Relaxed structures: Ti2MnPt2CoAl2

The Mn and Co atoms of Ti2MnPt2CoAl2 were arranged in different patterns on the sites that they share. All patterns used one cell of 24 atoms with 6 of these sites, and the atoms and the lattice relaxed.

Ti2MnPt2CoAl2 (C222), P-4m2 order, spin-polarized, relaxed in PBEsol:
{"group": "C222", "cell": {"a": 5.96, "b": 5.985, "c": 6.053}, "sites": [["Al", "4k", 0.25, 0.25, 0.252], ["Co", "2c", 0, 0.5, 0.5], ["Mn", "2a", 0, 0, 0], ["Pt", "2b", 0, 0.5, 0], ["Pt", "2d", 0, 0, 0.5], ["Ti", "4k", 0.25, 0.25, 0.7514]]}

Ti2MnPt2CoAl2 (C222), P-4m2 order, spin-polarized, relaxed in r2SCAN (doubtful):
{"group": "C222", "cell": {"a": 6.036, "b": 6.04, "c": 6.05}, "sites": [["Al", "4k", 0.25, 0.25, 0.2512], ["Co", "2c", 0, 0.5, 0.5], ["Mn", "2a", 0, 0, 0], ["Pt", "2b", 0, 0.5, 0], ["Pt", "2d", 0, 0, 0.5], ["Ti", "4k", 0.25, 0.25, 0.7521]]}

Ti2MnPt2CoAl2 (C222), C222 order, spin-polarized, relaxed in r2SCAN (doubtful):
{"group": "C222", "cell": {"a": 6.035, "b": 18.197, "c": 6.026}, "sites": [["Al", "4k", 0.25, 0.25, 0.2494], ["Al", "8l", 0.249, 0.4167, 0.7501], ["Co", "2c", 0, 0.5, 0.5], ["Co", "4g", 0, 0.3332, 0], ["Mn", "2a", 0, 0, 0], ["Mn", "4h", 0, 0.1662, 0.5], ["Pt", "2b", 0, 0.5, 0], ["Pt", "2d", 0, 0, 0.5], ["Pt", "4g", 0, 0.1659, 0], ["Pt", "4h", 0, 0.3323, 0.5], ["Ti", "4k", 0.25, 0.25, 0.7479], ["Ti", "8l", 0.2478, 0.0833, 0.25]]}

Ti2MnPt2CoAl2 (C2), spin-polarized, not the ground state, relaxed in r2SCAN (doubtful):
{"group": "C2", "cell": {"a": 6.025, "b": 18.225, "c": 6.025, "beta": 90.01}, "sites": [["Al", "4c", 0.2492, 0.75, 0.2493], ["Al", "4c", 0.2496, 0.5834, 0.75], ["Al", "4c", 0.2498, 0.9166, 0.7501], ["Co", "2a", 0, 0.1666, 0], ["Co", "2a", 0, 0.8333, 0], ["Co", "2b", 0, 0.6668, 0.5], ["Mn", "2a", 0, 0.5002, 0], ["Mn", "2b", 0, 0.0007, 0.5], ["Mn", "2b", 0, 0.3324, 0.5], ["Pt", "2a", 0, 0.0003, 0], ["Pt", "2a", 0, 0.3337, 0], ["Pt", "2a", 0, 0.6662, 0], ["Pt", "2b", 0, 0.167, 0.5], ["Pt", "2b", 0, 0.499, 0.5], ["Pt", "2b", 0, 0.8339, 0.5], ["Ti", "4c", 0.2487, 0.2507, 0.2514], ["Ti", "4c", 0.2492, 0.4171, 0.7494], ["Ti", "4c", 0.2498, 0.5822, 0.2501]]}
